Computed properties of Hf3TiSe5Te3 (P3m1)

The starting structure is that of HfSe2 (P-3m1), with 1/4 of the Hf replaced by Ti and 3/8 of the Se replaced by Te in one ordered arrangement.

r2SCAN+D3(BJ): meta-GGA DFT (VASP), gave the structure
HSE06+D3(BJ): hybrid DFT (VASP), at the r2SCAN+D3(BJ) geometry
rev-vdW-DF2: plane-wave DFT (VASP), relaxed for itself

Computing times, on virtual CPUs of a shared AMD EPYC server
Method | k-points | One run
r2SCAN+D3(BJ) (VASP) | 10×10×1 | not given
r2SCAN+D3(BJ) (GPAW) | 10×10×1 | 14 min on 6 CPUs
rev-vdW-DF2 (VASP) | 10×10×1 | not given
TASK (VASP) | 10×10×1 | not given
r2SCAN+rVV10 (VASP) | 10×10×1 | not given
HSE06+D3(BJ) (VASP) | 10×10×1 | not given
PBEsol+DMFT (w2dynamics) | 10×10×2 | not given
One run is the wall time to compute the 12-atom cell from scratch, at fixed geometry with those k-points, plus any analysis of its bands, orbitals and charges, which differs between methods. HSE06+D3(BJ) (VASP) takes its exact exchange from every second k-point along each axis. DMFT's k-points and times are for primitive cells, which can have fewer atoms, and one run covers its bands and all the iterations of its loop.

HSE06+D3(BJ) tends to make a metal's bands too wide and its moments too large, so a GGA is often nearer to measurement. The density of states is a broadened average over interpolated bands, and can be 20% or more from the value at the Fermi level itself. The k-mesh alone can make changes of about 3% in the density of states, so its trend here is hardly resolved.

Property | Method and value
Formation energy (eV/atom) | r2SCAN+D3(BJ) gives −1.282, rev-vdW-DF2 gives −1.103
Volume per atom (Å³) | r2SCAN+D3(BJ) gives 26.23, rev-vdW-DF2 gives 25.88
Density of states within 0.4 eV of E_F (states/eV per atom) | r2SCAN+D3(BJ) gives 0.25, HSE06+D3(BJ) gives 0.18, rev-vdW-DF2 gives 0.32

It has no band gap in r2SCAN+D3(BJ), and the states at the Fermi level are mainly Ti d and Hf d. It has none in HSE06+D3(BJ) either. Dynamical mean-field theory (PBEsol+DMFT in w2dynamics; U = 3.7 eV and J = 0.57 eV on Ti d; a static U of 3 eV on Se p and 2 eV on Te p) describes the paramagnet at 600 K. Such results depend on U and J, and some true Mott insulators stay metals. The paramagnet is a Fermi liquid. It has a mass enhancement of 1.1 and no large unscreened d moment.

The crystal is trigonal (P3m1). Its primitive cell in POSCAR format:
Hf3TiSe5Te3
1.0
3.2616 1.8831 0
-3.2616 1.8831 0
0 0 25.6249
Ti Se Te Hf
1 5 3 3
Direct
0 0 0.4968
0.3333 0.6667 0.0544
0.6667 0.3333 0.4442
0.6667 0.3333 0.6926
0.6667 0.3333 0.9338
0.3333 0.6667 0.8132
0.6667 0.3333 0.1792
0.3333 0.6667 0.3223
0.3333 0.6667 0.5659
0 0 0.994
0 0 0.2508
0 0 0.7529